Hf4Fe3Rh (P4/mmm)

Hf4Fe3Rh was modelled from Ti4Fe3Ir (P4/mmm) by replacing Ti by Hf, then replacing Ir by Rh.

How was it computed?
We optimised the atoms and lattice with plane-wave PBEsol in our DFT code, keeping the symmetry. For comparison we relaxed it with the hybrid HSE06 (our DFT code) and the machine-learned potential MACE-MPA-0.

Computing times, on virtual CPUs of a shared AMD EPYC server
Method | k-points | One run
PBEsol (our DFT code) | 12×12×3 | 94 s on 1 CPU
r2SCAN (our DFT code) | 12×12×3 | 90 s on 1 CPU
TASK (VASP) | 12×12×3 | not given
HSE06 (our DFT code) | 10×10×3 | 65 s on 16 CPUs
HSE12s (our DFT code) | 10×10×3 | 76 s on 16 CPUs
MACE-MPA-0 | n/a | under 1 s on 1 CPU
PBEsol+DMFT (w2dynamics) | 12×12×4 | not given
One run is the wall time to compute the 8-atom cell from scratch, at fixed geometry with those k-points, plus any analysis of its bands, orbitals and charges, which differs between methods. DMFT's k-points and times are for primitive cells, which can have fewer atoms, and one run covers its bands and all the iterations of its loop.

HSE06 tends to make a metal's bands too wide and its moments too large, so a GGA is often nearer to measurement. The density of states is a broadened average over interpolated bands, and can be 20% or more from the value at the Fermi level itself. The spins were started parallel, and another order may lie lower.

Where are the atoms?
{"space_group": "P4/mmm (No. 123)", "abc_angstrom": [3.13, 3.13, 12.58], "angles": [90, 90, 90], "sites": [["Hf", "2g", 0, 0, 0.1226], ["Hf", "2g", 0, 0, 0.3667], ["Fe", "1c", 0.5, 0.5, 0], ["Fe", "2h", 0.5, 0.5, 0.248], ["Rh", "1d", 0.5, 0.5, 0.5]]}

What does the calculation predict?
Formation energy (eV/atom): PBEsol gives −0.467, MACE-MPA-0 gives −0.464
Spin moment per atom (μB): PBEsol gives 0.10, HSE06 gives 0.58
Volume per atom (Å³): PBEsol gives 15.41, MACE-MPA-0 gives 15.88
Bulk modulus (GPa): PBEsol gives 185, MACE-MPA-0 gives 146
Density of states at E_F (states/eV per atom): PBEsol gives 0.59, HSE06 gives 0.51
Shear modulus (GPa): PBEsol gives 68, MACE-MPA-0 gives 68

It has no band gap in PBEsol. It has none in HSE06 or HSE12s either. The hybrid HSE12s in our DFT code disagrees on the spin moment per atom, giving 0.74 μB. r2SCAN in our DFT code disagrees on the formation energy, giving −0.338 eV/atom. Dynamical mean-field theory (PBEsol+DMFT in w2dynamics; U = 6.6 eV and J = 0.82 eV on Fe d; U = 4.5 eV and J = 0.67 eV on Rh d) describes the paramagnet at 600 K. Such results depend on U and J. The paramagnet is a Fermi liquid. It has a mass enhancement of 1.5 and no large unscreened d moment.

What is known of its stability?
At 0 K, PBEsol finds no imaginary vibration at the zone centre.